Relaxed structures: Pb4Se3Te

In Pb4Se3Te, every Pb atom was replaced by Ge, Cd or Sn. Each began in the structure of Pb4Se3Te, and the atoms and the lattice relaxed within its symmetry.

Pb4Se3Te (Cmmm), relaxed in r2SCAN (our DFT code):
{"group": "Cmmm", "cell": {"a": 8.859, "b": 12.546, "c": 4.434}, "sites": [["Pb", "4g", 0.2393, 0, 0], ["Pb", "4j", 0, 0.2448, 0.5], ["Se", "2d", 0, 0, 0.5], ["Se", "4e", 0.25, 0.25, 0], ["Te", "2c", 0, 0.5, 0.5]]}

Pb4Se3Te (Cmmm), relaxed in LDA (VASP):
{"group": "Cmmm", "cell": {"a": 8.663, "b": 12.277, "c": 4.335}, "sites": [["Pb", "4g", 0.239, 0, 0], ["Pb", "4j", 0, 0.2446, 0.5], ["Se", "2d", 0, 0, 0.5], ["Se", "4e", 0.25, 0.25, 0], ["Te", "2c", 0, 0.5, 0.5]]}

Pb4Se3Te (Cmmm), relaxed in r2SCAN+SOC (our DFT code):
{"group": "Cmmm", "cell": {"a": 8.84, "b": 12.516, "c": 4.422}, "sites": [["Pb", "4g", 0.2393, 0, 0], ["Pb", "4j", 0, 0.2448, 0.5], ["Se", "2d", 0, 0, 0.5], ["Se", "4e", 0.25, 0.25, 0], ["Te", "2c", 0, 0.5, 0.5]]}

Pb4Se3Te (Cmmm), relaxed in HSE12 (our DFT code):
{"group": "Cmmm", "cell": {"a": 8.847, "b": 12.511, "c": 4.421}, "sites": [["Pb", "4g", 0.2395, 0, 0], ["Pb", "4j", 0, 0.245, 0.5], ["Se", "2d", 0, 0, 0.5], ["Se", "4e", 0.25, 0.25, 0], ["Te", "2c", 0, 0.5, 0.5]]}

Ge4Se3Te (Cmmm), unstable to distortion according to a learned potential, relaxed in r2SCAN (our DFT code):
{"group": "Cmmm", "cell": {"a": 8.068, "b": 11.427, "c": 4.04}, "sites": [["Ge", "4g", 0.2396, 0, 0], ["Ge", "4j", 0, 0.2449, 0.5], ["Se", "2d", 0, 0, 0.5], ["Se", "4e", 0.25, 0.25, 0], ["Te", "2c", 0, 0.5, 0.5]]}

Ge4Se3Te (Cmmm), unstable to distortion according to a learned potential, relaxed in PBEsol (our DFT code):
{"group": "Cmmm", "cell": {"a": 7.983, "b": 11.309, "c": 3.996}, "sites": [["Ge", "4g", 0.2389, 0, 0], ["Ge", "4j", 0, 0.2446, 0.5], ["Se", "2d", 0, 0, 0.5], ["Se", "4e", 0.25, 0.25, 0], ["Te", "2c", 0, 0.5, 0.5]]}

Ge4Se3Te (Cmmm), unstable to distortion according to a learned potential, relaxed in LDA (VASP):
{"group": "Cmmm", "cell": {"a": 7.932, "b": 11.233, "c": 3.969}, "sites": [["Ge", "4g", 0.2387, 0, 0], ["Ge", "4j", 0, 0.2445, 0.5], ["Se", "2d", 0, 0, 0.5], ["Se", "4e", 0.25, 0.25, 0], ["Te", "2c", 0, 0.5, 0.5]]}

Ge4Se3Te (Cmmm), unstable to distortion according to a learned potential, relaxed in r2SCAN+SOC (our DFT code):
{"group": "Cmmm", "cell": {"a": 8.071, "b": 11.427, "c": 4.04}, "sites": [["Ge", "4g", 0.2395, 0, 0], ["Ge", "4j", 0, 0.2448, 0.5], ["Se", "2d", 0, 0, 0.5], ["Se", "4e", 0.25, 0.25, 0], ["Te", "2c", 0, 0.5, 0.5]]}

Ge4Se3Te (Cmmm), unstable to distortion according to a learned potential, relaxed in HSE06 (our DFT code):
{"group": "Cmmm", "cell": {"a": 8.058, "b": 11.412, "c": 4.036}, "sites": [["Ge", "4g", 0.2395, 0, 0], ["Ge", "4j", 0, 0.2448, 0.5], ["Se", "2d", 0, 0, 0.5], ["Se", "4e", 0.25, 0.25, 0], ["Te", "2c", 0, 0.5, 0.5]]}

Ge4Se3Te (Cmmm), unstable to distortion according to a learned potential, relaxed in HSE12 (our DFT code):
{"group": "Cmmm", "cell": {"a": 8.062, "b": 11.418, "c": 4.042}, "sites": [["Ge", "4g", 0.2394, 0, 0], ["Ge", "4j", 0, 0.2449, 0.5], ["Se", "2d", 0, 0, 0.5], ["Se", "4e", 0.25, 0.25, 0], ["Te", "2c", 0, 0.5, 0.5]]}

Cd4Se3Te (Cmmm), unstable to distortion according to a learned potential, relaxed in r2SCAN (our DFT code):
{"group": "Cmmm", "cell": {"a": 8.207, "b": 11.548, "c": 4.099}, "sites": [["Cd", "4g", 0.2394, 0, 0], ["Cd", "4j", 0, 0.2452, 0.5], ["Se", "2d", 0, 0, 0.5], ["Se", "4e", 0.25, 0.25, 0], ["Te", "2c", 0, 0.5, 0.5]]}

Cd4Se3Te (Cmmm), unstable to distortion according to a learned potential, relaxed in PBEsol (our DFT code):
{"group": "Cmmm", "cell": {"a": 8.103, "b": 11.431, "c": 4.059}, "sites": [["Cd", "4g", 0.2394, 0, 0], ["Cd", "4j", 0, 0.245, 0.5], ["Se", "2d", 0, 0, 0.5], ["Se", "4e", 0.25, 0.25, 0], ["Te", "2c", 0, 0.5, 0.5]]}

Cd4Se3Te (Cmmm), unstable to distortion according to a learned potential, relaxed in r2SCAN+SOC (our DFT code):
{"group": "Cmmm", "cell": {"a": 8.205, "b": 11.542, "c": 4.102}, "sites": [["Cd", "4g", 0.2395, 0, 0], ["Cd", "4j", 0, 0.245, 0.5], ["Se", "2d", 0, 0, 0.5], ["Se", "4e", 0.25, 0.25, 0], ["Te", "2c", 0, 0.5, 0.5]]}

Cd4Se3Te (Cmmm), unstable to distortion according to a learned potential, relaxed in HSE06 (our DFT code):
{"group": "Cmmm", "cell": {"a": 8.227, "b": 11.567, "c": 4.084}, "sites": [["Cd", "4g", 0.2396, 0, 0], ["Cd", "4j", 0, 0.2454, 0.5], ["Se", "2d", 0, 0, 0.5], ["Se", "4e", 0.25, 0.25, 0], ["Te", "2c", 0, 0.5, 0.5]]}

Cd4Se3Te (Cmmm), unstable to distortion according to a learned potential, relaxed in HSE12 (our DFT code):
{"group": "Cmmm", "cell": {"a": 8.195, "b": 11.616, "c": 4.069}, "sites": [["Cd", "4g", 0.2399, 0, 0], ["Cd", "4j", 0, 0.246, 0.5], ["Se", "2d", 0, 0, 0.5], ["Se", "4e", 0.25, 0.25, 0], ["Te", "2c", 0, 0.5, 0.5]]}

Cd4Se3Te (Cmmm), unstable to distortion according to a learned potential, relaxed in LDA (CP2K):
{"group": "Cmmm", "cell": {"a": 8.112, "b": 11.412, "c": 3.989}, "sites": [["Cd", "4g", 0.2379, 0, 0], ["Cd", "4j", 0, 0.2448, 0.5], ["Se", "2d", 0, 0, 0.5], ["Se", "4e", 0.25, 0.25, 0], ["Te", "2c", 0, 0.5, 0.5]]}

Sn4Se3Te (Cmmm), relaxed in r2SCAN+SOC (our DFT code):
{"group": "Cmmm", "cell": {"a": 8.608, "b": 12.215, "c": 4.318}, "sites": [["Se", "2d", 0, 0, 0.5], ["Se", "4e", 0.25, 0.25, 0], ["Sn", "4g", 0.239, 0, 0], ["Sn", "4j", 0, 0.2447, 0.5], ["Te", "2c", 0, 0.5, 0.5]]}

Sn4Se3Te (Cmmm), relaxed in HSE06 (our DFT code):
{"group": "Cmmm", "cell": {"a": 8.665, "b": 12.209, "c": 4.292}, "sites": [["Se", "2d", 0, 0, 0.5], ["Se", "4e", 0.25, 0.25, 0], ["Sn", "4g", 0.2393, 0, 0], ["Sn", "4j", 0, 0.2447, 0.5], ["Te", "2c", 0, 0.5, 0.5]]}

Sn4Se3Te (Cmmm), relaxed in HSE12 (our DFT code):
{"group": "Cmmm", "cell": {"a": 8.631, "b": 12.247, "c": 4.32}, "sites": [["Se", "2d", 0, 0, 0.5], ["Se", "4e", 0.25, 0.25, 0], ["Sn", "4g", 0.2394, 0, 0], ["Sn", "4j", 0, 0.2447, 0.5], ["Te", "2c", 0, 0.5, 0.5]]}

Sn4Se3Te (Cmmm), relaxed in LDA (CP2K):
{"group": "Cmmm", "cell": {"a": 8.44, "b": 11.985, "c": 4.235}, "sites": [["Se", "2d", 0, 0, 0.5], ["Se", "4e", 0.25, 0.25, 0], ["Sn", "4g", 0.2386, 0, 0], ["Sn", "4j", 0, 0.2445, 0.5], ["Te", "2c", 0, 0.5, 0.5]]}

Sn4Se3Te (Cmmm), held on the lattice of Pb4Se3Te, relaxed in r2SCAN (our DFT code):
{"group": "Cmmm", "cell": {"a": 8.859, "b": 12.547, "c": 4.434}, "sites": [["Se", "2d", 0, 0, 0.5], ["Se", "4e", 0.25, 0.25, 0], ["Sn", "4g", 0.2396, 0, 0], ["Sn", "4j", 0, 0.2448, 0.5], ["Te", "2c", 0, 0.5, 0.5]]}

Sn4Se3Te (Cmmm), held on the lattice of Pb4Se3Te, relaxed in PBEsol (our DFT code):
{"group": "Cmmm", "cell": {"a": 8.744, "b": 12.39, "c": 4.377}, "sites": [["Se", "2d", 0, 0, 0.5], ["Se", "4e", 0.25, 0.25, 0], ["Sn", "4g", 0.239, 0, 0], ["Sn", "4j", 0, 0.2447, 0.5], ["Te", "2c", 0, 0.5, 0.5]]}

Sn4Se3Te (Cmmm), held on the lattice of Pb4Se3Te, relaxed in r2SCAN+SOC (our DFT code):
{"group": "Cmmm", "cell": {"a": 8.837, "b": 12.516, "c": 4.423}, "sites": [["Se", "2d", 0, 0, 0.5], ["Se", "4e", 0.25, 0.25, 0], ["Sn", "4g", 0.2395, 0, 0], ["Sn", "4j", 0, 0.2448, 0.5], ["Te", "2c", 0, 0.5, 0.5]]}

Sn4Se3Te (Cmmm), held on the lattice of Pb4Se3Te, relaxed in HSE06 (our DFT code):
{"group": "Cmmm", "cell": {"a": 8.852, "b": 12.523, "c": 4.427}, "sites": [["Se", "2d", 0, 0, 0.5], ["Se", "4e", 0.25, 0.25, 0], ["Sn", "4g", 0.2396, 0, 0], ["Sn", "4j", 0, 0.2449, 0.5], ["Te", "2c", 0, 0.5, 0.5]]}

Sn4Se3Te (Cmmm), held on the lattice of Pb4Se3Te, relaxed in HSE12 (our DFT code):
{"group": "Cmmm", "cell": {"a": 8.842, "b": 12.511, "c": 4.423}, "sites": [["Se", "2d", 0, 0, 0.5], ["Se", "4e", 0.25, 0.25, 0], ["Sn", "4g", 0.2396, 0, 0], ["Sn", "4j", 0, 0.2449, 0.5], ["Te", "2c", 0, 0.5, 0.5]]}

Sn4Se3Te (Cmmm), held on the lattice of Pb4Se3Te, relaxed in LDA (CP2K):
{"group": "Cmmm", "cell": {"a": 8.606, "b": 12.196, "c": 4.306}, "sites": [["Se", "2d", 0, 0, 0.5], ["Se", "4e", 0.25, 0.25, 0], ["Sn", "4g", 0.2388, 0, 0], ["Sn", "4j", 0, 0.2446, 0.5], ["Te", "2c", 0, 0.5, 0.5]]}
